BeCaTe2 (I-42d)

BeCaTe2 was modelled from BeZnTe2 (I-42d) by replacing Zn by Ca.

Structure relaxed by HSE06 in the program VASP. Relaxed separately: r2SCAN (VASP), the machine-learned potential MACE-MPA-0 and PBEsol (VASP).

Computing times, on virtual CPUs of a shared Intel Xeon server
Method | k-points | One run
HSE06 (VASP) | 3×3×3 | 11 min on 6 CPUs
PBEsol (VASP) | 8×8×8 | 3.9 min on 1 CPU
r2SCAN (VASP) | 8×8×8 | 3.4 min on 12 CPUs
MACE-MPA-0 | n/a | under 1 s on 1 CPU
One run is the wall time to compute the 8-atom cell from scratch, at fixed geometry with those k-points, plus any analysis of its bands, orbitals and charges, which differs between methods. Semilocal runs correct the energies, forces and stresses of HSE06 (VASP) for a coarse k-mesh, and a single run's time leaves them out.

The cell's proportions changed by 65% as it relaxed. A machine-learned potential finds that this structure, once disturbed, distorts and gains at least 22 meV per atom. Spin-orbit coupling is left out of the properties listed below, though the crystal holds Te. The HSE06 k-mesh is coarse, which can put its gap about 0.05 eV off.

The crystal is tetragonal (I-42d). Its primitive cell in JSON:
{"lattice_angstrom": [[-3.5302, 3.5302, 4.6196], [3.5302, -3.5302, 4.6196], [3.5302, 3.5302, -4.6196]], "species": ["Be", "Be", "Ca", "Ca", "Te", "Te", "Te", "Te"], "fractional": [[0.25, 0.75, 0.5], [0.5, 0.5, 0.0], [0.75, 0.25, 0.5], [0.0, 0.0, 0.0], [0.5493, 0.625, 0.4243], [0.375, 0.7993, 0.9243], [0.2007, 0.125, 0.5757], [0.875, 0.4507, 0.0757]]}

Ca has 4 Te at 3.12 Å; Be has 4 Te at 2.44 Å.

Property | HSE06 | r2SCAN | MACE-MPA-0 | PBEsol
Band gap (eV) | 2.47 | 2.14 | n/a | 1.39
Formation energy (eV/atom) | −0.978 | −0.998 | −0.866 | −0.822
Volume per atom (Å³) | 28.78 | 28.95 | 29.11 | 27.20
Harmonic-mean hole mass (m_e) | n/a | 0.42 | n/a | 0.33

In HSE06 the valence edge is mainly Te p.

At 0 K, MACE-MPA-0 finds it unstable against strain.